Crystal record: MnPt6Ni5 (P4/mmm)

The starting structure is that of NiPt (P4/mmm), with 1/6 of the Ni replaced by Mn in one ordered arrangement.

Structure relaxed by PBE in the program VASP. Relaxed separately: the machine-learned potential PET-OMat-S.

Computing times, on virtual CPUs of a shared server
Method | k-points | One run
PBE (VASP) | 12×12×2 | 4.2 min on 16 CPUs
PET-OMat-S | n/a | under 1 s on 1 CPU
One run is the wall time to compute the 12-atom cell from scratch, at fixed geometry with those k-points, plus any analysis of its bands, orbitals and charges, which differs between methods.

The density of states is a broadened average over interpolated bands, and can be 20% or more from the value at the Fermi level itself. The formation energy's elemental references include antiferromagnetic fcc Mn. The spins were started parallel, and another order may lie lower. The k-mesh alone can make changes of about 3% in the density of states, so its trend here is hardly resolved.

The crystal is tetragonal (P4/mmm). Its primitive cell in fractional coordinates:
a, b, c = 2.738, 2.738, 21.834 Å; α, β, γ = 90°, 90°, 90°
Mn 0.5 0.5 0
Ni 0.5 0.5 0.8288
Ni 0.5 0.5 0.1712
Ni 0.5 0.5 0.3353
Ni 0.5 0.5 0.5
Ni 0.5 0.5 0.6647
Pt 0 0 0.7467
Pt 0 0 0.913
Pt 0 0 0.087
Pt 0 0 0.2533
Pt 0 0 0.4177
Pt 0 0 0.5823

Property | Method and value
Formation energy (eV/atom) | PBE gives −0.133, PET-OMat-S gives −0.149
Spin moment per atom (μB) | PBE gives 0.78
Volume per atom (Å³) | PBE gives 13.64, PET-OMat-S gives 13.26
Bulk modulus (GPa) | PET-OMat-S gives 223
Density of states within 0.4 eV of E_F (states/eV per atom) | PBE gives 1.37

It has no band gap in PBE, and the states at the Fermi level are mainly Ni d and Pt d.

At 0 K, PET-OMat-S finds no imaginary vibration at the zone centre.